Relaxed structures: Al6C3N2

In Al6C3N2, one N atom in 8 was replaced by H, F or Se. All runs used one cell of 44 atoms, in which the atoms and the lattice relaxed.

Al6C3N2 (R-3m), relaxed in PBE0-1/3 (our DFT code):
{"group": "R-3m", "cell": {"a": 3.244, "c": 40.123}, "sites": [["Al", "6c", 0, 0, 0.0873], ["Al", "6c", 0, 0, 0.1893], ["Al", "6c", 0, 0, 0.3086], ["C", "3a", 0, 0, 0], ["C", "6c", 0, 0, 0.1349], ["N", "6c", 0, 0, 0.2637]]}

H substituting for N in Al6C3N2 (R-3m), 1 in 8, relaxed in r2SCAN (our DFT code) (doubtful: the result may have an error that comes from the set-up or the analysis):
44
Lattice="-3.2737 5.658 -0.0307 -3.2737 -5.658 0.0307 3.2737 -1.9587 13.3751" pbc="T T T"
C -4.93 2.729 0.011
C -1.611 2.729 0.011
C -3.271 5.607 -0.022
Al -4.865 0.853 0.928
Al -1.677 0.853 0.928
Al -3.271 3.661 0.942
Al -3.271 -1.946 0.966
N -3.271 -1.966 2.802
N -4.899 0.861 2.769
N -1.642 0.861 2.769
N -3.271 3.692 2.763
Al -3.271 -0.077 3.45
Al 0.003 -0.068 3.435
Al -1.633 2.748 3.431
Al -1.635 -2.91 3.462
C -1.628 -2.896 5.401
C -3.271 -0.069 5.39
C 0.003 -0.06 5.376
C -1.64 2.762 5.37
Al -1.637 -4.782 5.726
Al -3.271 -1.961 5.722
Al 0.003 -1.94 5.719
Al -1.63 0.876 5.695
Al -3.271 -0.079 7.516
Al -1.633 2.787 7.522
Al -1.635 -2.871 7.552
Al 0.003 -0.051 7.572
C -3.271 -1.947 7.926
C -1.642 0.889 7.924
C -1.626 -4.769 7.955
C 0.003 -1.931 7.953
Al -1.474 -4.682 9.831
Al -3.271 -1.959 9.837
Al -1.793 0.976 9.8
Al 0.003 -1.986 9.873
N -1.597 -2.876 10.529
N 1.602 -2.876 10.529
N 0.003 -5.715 10.596
H 0.003 1.639 11.712
Al 0.003 -0.016 12.2
Al 0.003 -5.798 12.446
Al -1.737 -3.039 12.364
Al 1.743 -3.039 12.364
C 0.003 -2.07 13.354

H substituting for N in Al6C3N2 (R-3m), 1 in 8, relaxed in PBEsol (our DFT code) (doubtful: the result may have an error that comes from the set-up or the analysis):
44
Lattice="-3.276 5.6628 -0.0329 -3.276 -5.6628 0.0329 3.276 -1.9655 13.383" pbc="T T T"
C -4.932 2.73 0.006
C -1.615 2.73 0.006
C -3.273 5.609 -0.023
Al -4.868 0.854 0.931
Al -1.678 0.854 0.931
Al -3.273 3.659 0.936
Al -3.273 -1.953 0.971
N -3.273 -1.972 2.813
N -4.902 0.859 2.777
N -1.644 0.859 2.777
N -3.273 3.692 2.765
Al 0.003 -0.072 3.435
Al -1.635 2.748 3.432
Al -1.635 -2.915 3.465
Al -3.273 -0.08 3.453
C -1.628 -2.9 5.407
C -3.273 -0.072 5.396
C 0.003 -0.061 5.38
C -1.642 2.763 5.374
Al -1.637 -4.788 5.728
Al -3.273 -1.966 5.726
Al 0.003 -1.943 5.722
Al -1.633 0.875 5.695
Al -3.273 -0.081 7.527
Al -1.635 2.787 7.532
Al -1.635 -2.875 7.565
Al 0.003 -0.051 7.572
C -3.273 -1.951 7.931
C -1.642 0.888 7.928
C -1.628 -4.774 7.961
C 0.003 -1.931 7.958
Al -1.48 -4.687 9.844
Al -3.273 -1.962 9.848
Al -1.79 0.976 9.811
Al 0.003 -1.974 9.882
N -1.599 -2.873 10.533
N 1.605 -2.873 10.533
N 0.003 -5.724 10.601
H 0.003 1.626 11.679
Al 0.003 -0.041 12.194
Al -1.729 -3.043 12.373
Al 1.735 -3.043 12.373
Al 0.003 -5.811 12.453
C 0.003 -2.081 13.358

H substituting for N in Al6C3N2 (R-3m), 1 in 8, relaxed in HSE06 (our DFT code) (doubtful: the result may have an error that comes from the set-up or the analysis):
44
Lattice="-3.2692 5.6501 -0.0305 -3.2692 -5.6501 0.0305 3.2692 -1.9556 13.3612" pbc="T T T"
C -4.923 2.725 0.01
C -1.61 2.725 0.01
C -3.266 5.598 -0.022
Al -4.858 0.853 0.93
Al -1.674 0.853 0.93
Al -3.266 3.657 0.94
Al -3.266 -1.945 0.968
N -3.266 -1.965 2.8
N -4.892 0.859 2.766
N -1.64 0.859 2.766
N -3.266 3.687 2.758
Al -3.266 -0.078 3.445
Al 0.003 -0.069 3.43
Al -1.631 2.744 3.427
Al -1.633 -2.906 3.457
C -1.626 -2.892 5.394
C -3.266 -0.07 5.383
C 0.003 -0.06 5.37
C -1.638 2.758 5.363
Al -1.634 -4.775 5.718
Al -3.266 -1.959 5.714
Al 0.003 -1.938 5.71
Al -1.629 0.875 5.687
Al -1.632 -2.868 7.545
Al -3.266 -0.079 7.51
Al -1.631 2.782 7.515
Al 0.003 -0.051 7.561
C -1.624 -4.763 7.95
C -3.266 -1.945 7.919
C 0.003 -1.928 7.948
C -1.639 0.887 7.919
Al -1.469 -4.671 9.822
Al -3.266 -1.956 9.829
Al -1.795 0.979 9.791
Al 0.003 -1.984 9.863
N -1.594 -2.87 10.521
N 1.599 -2.87 10.521
N 0.003 -5.705 10.586
H 0.003 1.64 11.692
Al 0.003 -0.019 12.187
Al 0.003 -5.79 12.431
Al -1.73 -3.033 12.352
Al 1.736 -3.033 12.352
C 0.003 -2.068 13.339

H substituting for N in Al6C3N2 (R-3m), 1 in 8, relaxed in PBE0-1/3 (our DFT code) (doubtful: the result may have an error that comes from the set-up or the analysis):
44
Lattice="-3.261 5.6343 -0.0295 -3.261 -5.6343 0.0295 3.261 -1.9481 13.3281" pbc="T T T"
C -4.911 2.718 0.011
C -1.605 2.718 0.011
C -3.258 5.583 -0.02
Al -4.847 0.85 0.928
Al -1.669 0.85 0.928
Al -3.258 3.648 0.939
Al -3.258 -1.938 0.965
N -3.258 -1.957 2.791
N -4.88 0.858 2.759
N -1.636 0.858 2.759
N -3.258 3.677 2.751
Al -1.629 -2.896 3.448
Al -3.258 -0.076 3.437
Al 0.003 -0.067 3.422
Al -1.626 2.738 3.418
C -1.634 2.752 5.35
C -1.622 -2.883 5.379
C -3.258 -0.068 5.369
C 0.003 -0.058 5.357
Al -1.63 -4.761 5.705
Al -3.258 -1.953 5.701
Al 0.003 -1.932 5.697
Al -1.625 0.873 5.675
Al -1.628 -2.859 7.525
Al -3.258 -0.077 7.489
Al 0.003 -0.05 7.54
Al -1.627 2.775 7.495
C -1.621 -4.749 7.93
C -3.258 -1.939 7.9
C 0.003 -1.922 7.928
C -1.635 0.885 7.9
Al -1.464 -4.657 9.795
Al -3.258 -1.95 9.804
Al 0.003 -1.979 9.838
Al -1.791 0.977 9.766
N -1.589 -2.863 10.495
N 1.595 -2.863 10.495
N 0.003 -5.687 10.56
H 0.003 1.641 11.673
Al 0.003 -0.017 12.162
Al -1.727 -3.023 12.32
Al 1.733 -3.023 12.32
Al 0.003 -5.772 12.4
C 0.003 -2.058 13.304

F substituting for N in Al6C3N2 (R-3m), 1 in 8, relaxed in r2SCAN (our DFT code) (doubtful: the result may have an error that comes from the set-up or the analysis):
44
Lattice="-3.2621 5.6501 0 -3.3256 -5.6867 -0.0524 3.391 -1.8089 13.3639" pbc="T T T"
C -4.815 -2.773 0.084
Al -4.816 0.992 0.911
Al -3.225 -1.855 0.99
Al -1.596 0.997 0.976
Al -3.202 3.779 0.976
N -4.869 0.962 2.746
N -3.214 -1.85 2.809
N -1.584 0.976 2.801
N -3.214 3.8 2.801
Al -1.593 -2.802 3.467
Al -3.229 0.031 3.467
Al 0.061 0.041 3.474
Al -1.563 2.871 3.485
C -1.605 -2.815 5.398
C -3.246 0.028 5.398
C 0.049 0.035 5.41
C -1.57 2.867 5.412
Al -1.643 -4.709 5.703
Al -3.252 -1.871 5.713
Al 0.034 -1.86 5.749
Al -1.599 0.969 5.749
Al -1.635 -2.832 7.549
Al -3.276 0.009 7.549
Al 0.045 0.032 7.603
Al -1.57 2.867 7.553
C -3.266 -1.879 7.915
C 0.02 -1.875 7.922
C -1.619 0.964 7.922
C -1.656 -4.717 8.001
Al -0.021 -2.059 9.791
Al -3.256 -1.873 9.83
Al -1.799 1.021 9.791
Al -1.586 -4.676 9.958
N 1.653 -2.806 10.545
N 0.016 -5.611 10.551
N -1.594 -2.822 10.551
F -0.762 -0.434 10.559
Al 0.289 0.173 12.167
Al 0.098 -5.563 12.375
Al -1.512 -2.774 12.375
Al 1.764 -2.742 12.377
C -3.154 -1.815 13.3
C 0.166 -1.769 13.32
C -1.454 1.038 13.32

F substituting for N in Al6C3N2 (R-3m), 1 in 8, relaxed in PBEsol (our DFT code) (doubtful: the result may have an error that comes from the set-up or the analysis):
44
Lattice="-3.2649 5.655 0 -3.3243 -5.6893 -0.0505 3.3886 -1.8136 13.3867" pbc="T T T"
C -4.82 -2.777 0.086
Al -4.824 0.991 0.917
Al -3.225 -1.856 0.999
Al -1.599 0.994 0.98
Al -3.209 3.783 0.98
N -3.217 -1.851 2.827
N -4.874 0.962 2.76
N -1.587 0.976 2.813
N -3.219 3.802 2.813
Al -1.594 -2.807 3.473
Al -3.233 0.032 3.473
Al 0.059 0.04 3.479
Al -1.565 2.873 3.487
C -1.605 -2.819 5.41
C -3.25 0.029 5.41
C 0.045 0.032 5.421
C -1.572 2.869 5.42
Al -1.645 -4.714 5.711
Al -3.253 -1.872 5.718
Al 0.033 -1.864 5.754
Al -1.603 0.97 5.754
Al -1.635 -2.834 7.565
Al -3.277 0.011 7.565
Al 0.041 0.03 7.613
Al -1.57 2.87 7.566
C -3.265 -1.879 7.93
C 0.021 -1.878 7.932
C -1.621 0.967 7.932
C -1.658 -4.721 8.01
Al -0.015 -2.061 9.808
Al -1.798 1.027 9.808
Al -3.256 -1.874 9.853
Al -1.591 -4.682 9.967
N 0.011 -5.617 10.565
N -1.599 -2.827 10.565
N 1.657 -2.807 10.56
F -0.762 -0.434 10.562
Al 0.295 0.177 12.204
Al 0.098 -5.565 12.398
Al -1.512 -2.778 12.398
Al 1.764 -2.745 12.399
C -3.158 -1.817 13.328
C 0.16 -1.776 13.349
C -1.464 1.036 13.349

F substituting for N in Al6C3N2 (R-3m), 1 in 8, relaxed in HSE06 (our DFT code) (doubtful: the result may have an error that comes from the set-up or the analysis):
44
Lattice="-3.2576 5.6423 0 -3.3197 -5.6782 -0.0535 3.3882 -1.8053 13.3593" pbc="T T T"
C -4.804 -2.768 0.087
Al -4.81 0.991 0.914
Al -3.217 -1.851 0.993
Al -1.591 0.994 0.979
Al -3.197 3.777 0.979
N -4.862 0.961 2.745
N -3.208 -1.846 2.809
N -1.581 0.975 2.8
N -3.209 3.795 2.8
Al -1.59 -2.798 3.465
Al -3.224 0.032 3.465
Al 0.06 0.041 3.474
Al -1.56 2.867 3.483
C -1.602 -2.813 5.394
C -3.242 0.028 5.394
C 0.047 0.034 5.408
C -1.567 2.863 5.408
Al -1.641 -4.703 5.696
Al -3.246 -1.868 5.709
Al 0.034 -1.859 5.746
Al -1.598 0.969 5.746
Al -1.633 -2.83 7.547
Al -3.273 0.011 7.547
Al -1.566 2.864 7.549
Al 0.042 0.03 7.597
C -3.259 -1.876 7.913
C 0.021 -1.874 7.916
C -1.618 0.964 7.916
C -1.657 -4.712 8.003
Al -0.019 -2.055 9.784
Al -3.248 -1.869 9.827
Al -1.795 1.02 9.784
Al -1.579 -4.667 9.955
N 0.018 -5.602 10.549
N -1.59 -2.816 10.549
N 1.652 -2.801 10.541
F -0.751 -0.427 10.52
Al 0.297 0.178 12.175
Al 0.105 -5.551 12.37
Al -1.503 -2.767 12.37
Al 1.765 -2.736 12.37
C -3.146 -1.81 13.297
C 0.169 -1.765 13.318
C -1.449 1.038 13.318

F substituting for N in Al6C3N2 (R-3m), 1 in 8, relaxed in PBE0-1/3 (our DFT code) (doubtful: the result may have an error that comes from the set-up or the analysis):
44
Lattice="-3.249 5.6275 0 -3.3129 -5.6643 -0.0528 3.379 -1.8008 13.319" pbc="T T T"
C -4.795 -2.762 0.084
Al -4.8 0.987 0.91
Al -3.21 -1.847 0.987
Al -1.587 0.992 0.975
Al -3.189 3.766 0.975
N -4.85 0.957 2.735
N -3.201 -1.842 2.797
N -1.578 0.972 2.79
N -3.201 3.785 2.79
Al -1.587 -2.791 3.455
Al -3.216 0.031 3.455
Al 0.06 0.041 3.463
Al -1.555 2.86 3.472
C -1.598 -2.805 5.378
C -3.234 0.028 5.378
C 0.048 0.034 5.392
C -1.562 2.856 5.392
Al -1.638 -4.691 5.682
Al -3.239 -1.864 5.695
Al 0.034 -1.854 5.73
Al -1.595 0.966 5.73
Al -1.628 -2.823 7.524
Al -3.264 0.011 7.524
Al -1.562 2.856 7.527
Al 0.042 0.031 7.573
C -3.252 -1.871 7.889
C 0.02 -1.869 7.896
C -1.614 0.961 7.896
C -1.654 -4.7 7.979
Al -0.02 -2.049 9.758
Al -3.24 -1.865 9.798
Al -1.79 1.017 9.758
Al -1.579 -4.657 9.927
N 0.017 -5.587 10.517
N -1.586 -2.81 10.517
N 1.647 -2.794 10.511
F -0.756 -0.43 10.505
Al 0.289 0.173 12.134
Al 0.101 -5.539 12.332
Al -1.502 -2.761 12.332
Al 1.761 -2.729 12.333
C -3.139 -1.806 13.257
C 0.167 -1.76 13.276
C -1.446 1.034 13.276

Se substituting for N in Al6C3N2 (R-3m), 1 in 8, spin-polarized, relaxed in r2SCAN (our DFT code):
{"group": "R3m", "cell": {"a": 6.593, "c": 40.676}, "sites": [["Al", "3a", 0, 0, 0.0878], ["Al", "3a", 0, 0, 0.1884], ["Al", "3a", 0, 0, 0.3202], ["Al", "3a", 0, 0, 0.6924], ["Al", "3a", 0, 0, 0.8082], ["Al", "3a", 0, 0, 0.9122], ["Al", "9b", 0.012, 0.506, 0.3095], ["Al", "9b", 0.0121, 0.5061, 0.6924], ["Al", "9b", 0.1669, 0.3338, 0.4201], ["Al", "9b", 0.1671, 0.3341, 0.1428], ["Al", "9b", 0.1688, 0.3377, 0.5202], ["Al", "9b", 0.1897, 0.3795, 0.2431], ["C", "3a", 0, 0, 0.1354], ["C", "3a", 0, 0, 0.8647], ["C", "3a", 0, 0, 0.9997], ["C", "9b", 0.1667, 0.3335, 0.4677], ["C", "9b", 0.1685, 0.337, 0.1967], ["C", "9b", 0.1692, 0.3384, 0.3359], ["N", "3a", 0, 0, 0.7375], ["N", "9b", 0.0038, 0.5019, 0.7374], ["N", "9b", 0.005, 0.5025, 0.2635], ["Se", "3a", 0, 0, 0.265]]}

Se substituting for N in Al6C3N2 (R-3m), 1 in 8, spin-polarized, relaxed in PBEsol (our DFT code):
{"group": "R3m", "cell": {"a": 6.597, "c": 40.712}, "sites": [["Al", "3a", 0, 0, 0.0876], ["Al", "3a", 0, 0, 0.192], ["Al", "3a", 0, 0, 0.3074], ["Al", "3a", 0, 0, 0.68], ["Al", "3a", 0, 0, 0.8114], ["Al", "3a", 0, 0, 0.9122], ["Al", "9b", 0.0003, 0.5002, 0.9134], ["Al", "9b", 0.0009, 0.5004, 0.1906], ["Al", "9b", 0.0046, 0.5023, 0.8131], ["Al", "9b", 0.0472, 0.5236, 0.0902], ["Al", "9b", 0.1715, 0.343, 0.0237], ["Al", "9b", 0.1735, 0.3469, 0.6409], ["C", "3a", 0, 0, 0.0005], ["C", "3a", 0, 0, 0.1353], ["C", "3a", 0, 0, 0.8645], ["C", "9b", 0, 0.5, 0.8657], ["C", "9b", 0.0038, 0.5019, 0.1367], ["C", "9b", 0.0053, 0.5027, 0.9973], ["N", "3a", 0, 0, 0.2622], ["N", "9b", 0.1685, 0.3369, 0.5958], ["N", "9b", 0.1688, 0.3376, 0.0698], ["Se", "3a", 0, 0, 0.7352]]}

Se substituting for N in Al6C3N2 (R-3m), 1 in 8, spin-polarized, relaxed in HSE06 (VASP):
{"group": "R3m", "cell": {"a": 6.58, "c": 40.659}, "sites": [["Al", "3a", 0, 0, 0.0878], ["Al", "3a", 0, 0, 0.1919], ["Al", "3a", 0, 0, 0.3075], ["Al", "3a", 0, 0, 0.6798], ["Al", "3a", 0, 0, 0.8115], ["Al", "3a", 0, 0, 0.9121], ["Al", "9b", 0.0003, 0.5002, 0.9133], ["Al", "9b", 0.0008, 0.5004, 0.1906], ["Al", "9b", 0.0044, 0.5022, 0.8131], ["Al", "9b", 0.0462, 0.5231, 0.0902], ["Al", "9b", 0.1728, 0.3455, 0.0239], ["Al", "9b", 0.1728, 0.3456, 0.6409], ["C", "3a", 0, 0, 0.0003], ["C", "3a", 0, 0, 0.1353], ["C", "3a", 0, 0, 0.8646], ["C", "9b", 0.0001, 0.5001, 0.8657], ["C", "9b", 0.0038, 0.5019, 0.1365], ["C", "9b", 0.0049, 0.5025, 0.9974], ["N", "3a", 0, 0, 0.2625], ["N", "9b", 0.1686, 0.3372, 0.596], ["N", "9b", 0.1691, 0.3382, 0.0698], ["Se", "3a", 0, 0, 0.735]]}
